Trigonal V2TiTa2C5 from first principles

V2TiTa2C5 was modelled from Cr2TiTa2C5 (R3m; itself made from TaC by substitution) by replacing Cr by V.

Method
Structure relaxed by PBEsol in the program VASP. Relaxed separately: the machine-learned potential SevenNet-l3i5, r2SCAN (VASP) and rMS-RPBEl (VASP).

Computing times, on virtual CPUs of a shared Intel Xeon server
Method | k-points | One run
PBEsol (VASP) | 12×12×12 | 2.7 min on 6 CPUs
r2SCAN (VASP) | 12×12×12 | 2 min on 16 CPUs
rMS-RPBEl (VASP) | 12×12×12 | 2.3 min on 16 CPUs
SevenNet-l3i5 | n/a | 1 s on 1 CPU
One run is the wall time to compute the 10-atom cell from scratch, at fixed geometry with those k-points, plus any analysis of its bands, orbitals and charges, which differs between methods.

In a related crystal, the density of states at E_F still moved on a denser k-mesh. The formation energy's elemental references include diamond-cubic C. rMS-RPBEl is a regularised meta-GGA “made simple”, meant for molecules on metals. The density of states is a broadened average over interpolated bands, and can be 20% or more from the value at the Fermi level itself.

Structure
data_V2TiTa2C5
_symmetry_space_group_name_H-M 'R3m'
_symmetry_Int_Tables_number 160
_cell_length_a 3.05
_cell_length_b 3.05
_cell_length_c 36.893
_cell_angle_alpha 90
_cell_angle_beta 90
_cell_angle_gamma 120
loop_
_atom_site_label
_atom_site_fract_x
_atom_site_fract_y
_atom_site_fract_z
C1 0 0 0.6989
C2 0 0 0.1025
C3 0 0 0.4987
C4 0 0 0.9022
C5 0 0 0.2982
Ti1 0 0 0.9976
V1 0 0 0.7999
V2 0 0 0.6004
Ta1 0 0 0.4009
Ta2 0 0 0.2006

Properties
Property | Method and value
Formation energy (eV/atom) | PBEsol gives −0.654, SevenNet-l3i5 gives −0.624, r2SCAN gives −0.729, rMS-RPBEl gives −0.607
Volume per atom (Å³) | PBEsol gives 9.91, SevenNet-l3i5 gives 10.18, r2SCAN gives 10.11, rMS-RPBEl gives 10.12
Bulk modulus (GPa) | SevenNet-l3i5 gives 292
Density of states at E_F (states/eV per atom) | PBEsol gives 0.34, r2SCAN gives 0.32, rMS-RPBEl gives 0.33

It has no band gap in PBEsol.

Stability
At 0 K, SevenNet-l3i5 finds no imaginary vibration in a supercell of 40 atoms.